Relaxed structures: Sc2TaNbSe6

Hydrostatic pressure was applied to Sc2TaNbSe6. The atoms and the lattice relaxed at each pressure.

Sc2TaNbSe6 (R3), at 0.5 GPa, relaxed in PBE (VASP):
{"group": "R3", "cell": {"a": 6.303, "c": 19.521}, "sites": [["Nb", "3a", 0, 0, 0.8357], ["Sc", "3a", 0, 0, 0.5], ["Sc", "3a", 0, 0, 0.9989], ["Se", "9b", 0.0053, 0.3276, 0.2501], ["Se", "9b", 0.0058, 0.6683, 0.4169], ["Ta", "3a", 0, 0, 0.1646]]}

Sc2TaNbSe6 (R3), at 1 GPa, relaxed in PBE (VASP):
{"group": "R3", "cell": {"a": 6.287, "c": 19.464}, "sites": [["Nb", "3a", 0, 0, 0.8357], ["Sc", "3a", 0, 0, 0.5], ["Sc", "3a", 0, 0, 0.9989], ["Se", "9b", 0.0057, 0.345, 0.917], ["Se", "9b", 0.0066, 0.6691, 0.4166], ["Ta", "3a", 0, 0, 0.1646]]}

Sc2TaNbSe6 (R3), at 2 GPa, relaxed in PBE (VASP):
{"group": "R3", "cell": {"a": 6.255, "c": 19.361}, "sites": [["Nb", "3a", 0, 0, 0.8358], ["Sc", "3a", 0, 0, 0.5], ["Sc", "3a", 0, 0, 0.999], ["Se", "9b", 0.0055, 0.3461, 0.9176], ["Se", "9b", 0.0079, 0.6704, 0.416], ["Ta", "3a", 0, 0, 0.1645]]}
